Relaxed structures: Ag2Zn2Sn

Films of Ag2Zn2Sn with (100) faces were cut to different thicknesses. Each has the bulk's composition, and bare surfaces. Indices refer to the conventional cell of the ordered crystal (P4/mbm). The in-plane lattice was held at the bulk's, and all atoms relaxed.

Ag2Zn2Sn (P4/mbm), relaxed in PBEsol:
{"group": "P4/mbm", "cell": {"a": 7.894, "c": 2.841}, "sites": [["Ag", "4g", 0.1781, 0.6781, 0], ["Sn", "2b", 0, 0, 0.5], ["Zn", "4h", 0.1165, 0.3835, 0.5]]}

Ag2Zn2Sn (P4/mbm), relaxed in r2SCAN:
{"group": "P4/mbm", "cell": {"a": 7.983, "c": 2.857}, "sites": [["Ag", "4g", 0.1786, 0.6786, 0], ["Sn", "2b", 0, 0, 0.5], ["Zn", "4h", 0.1159, 0.3841, 0.5]]}

The (100) surface of Ag2Zn2Sn (P4/mbm), 3.9 Å film, relaxed in PBEsol:
5
Lattice="7.8941 0 0 0 2.8411 0 0 0 15.7579" pbc="T T F"
Zn 3.267 1.421 6.698
Ag 5.55 0 6.912
Sn 0 1.421 7.879
Ag 2.344 0 8.846
Zn 4.627 1.421 9.06

The (100) surface of Ag2Zn2Sn (P4/mbm), 3.9 Å film, relaxed in r2SCAN:
5
Lattice="7.9835 0 0 0 2.8568 0 0 0 15.7579" pbc="T T F"
Zn 3.349 1.428 6.677
Ag 5.626 0 6.943
Sn 0 1.428 7.879
Ag 2.357 0 8.814
Zn 4.634 1.428 9.081

The (100) surface of Ag2Zn2Sn (P4/mbm), 7.8 Å film, relaxed in PBEsol:
10
Lattice="7.8941 0 0 0 2.8411 0 0 0 19.6571" pbc="T T F"
Ag 4.999 0 6.643
Sn 7.723 1.421 7.248
Zn 2.764 1.421 7.403
Zn 5.089 1.421 8.912
Ag 3.107 0 9.822
Ag 7.054 0 9.835
Zn 1.141 1.421 10.745
Zn 6.711 1.421 12.254
Sn 3.776 1.421 12.409
Ag 1.052 0 13.014

The (100) surface of Ag2Zn2Sn (P4/mbm), 7.8 Å film, relaxed in r2SCAN:
10
Lattice="7.9835 0 0 0 2.8568 0 0 0 19.6571" pbc="T T F"
Ag 5.004 0 6.605
Sn 7.811 1.428 7.175
Zn 2.774 1.428 7.414
Zn 5.175 1.428 8.892
Ag 7.179 0 9.803
Ag 3.187 0 9.854
Zn 1.183 1.428 10.765
Zn 6.765 1.428 12.243
Sn 3.819 1.428 12.483
Ag 1.012 0 13.052

The (100) surface of Ag2Zn2Sn (P4/mbm), 11.7 Å film, relaxed in PBEsol:
15
Lattice="7.8941 0 0 0 2.8411 0 0 0 23.5564" pbc="T T F"
Ag 4.834 0 6.647
Zn 2.576 1.421 7.021
Sn 7.463 1.421 7.318
Zn 4.828 1.421 8.968
Ag 2.458 0 9.359
Ag 6.953 0 9.966
Zn 1.095 1.421 11.168
Sn 3.947 1.421 11.778
Zn 6.799 1.421 12.388
Ag 0.941 0 13.591
Ag 5.436 0 14.198
Zn 3.066 1.421 14.589
Sn 0.431 1.421 16.239
Zn 5.318 1.421 16.536
Ag 3.06 0 16.909
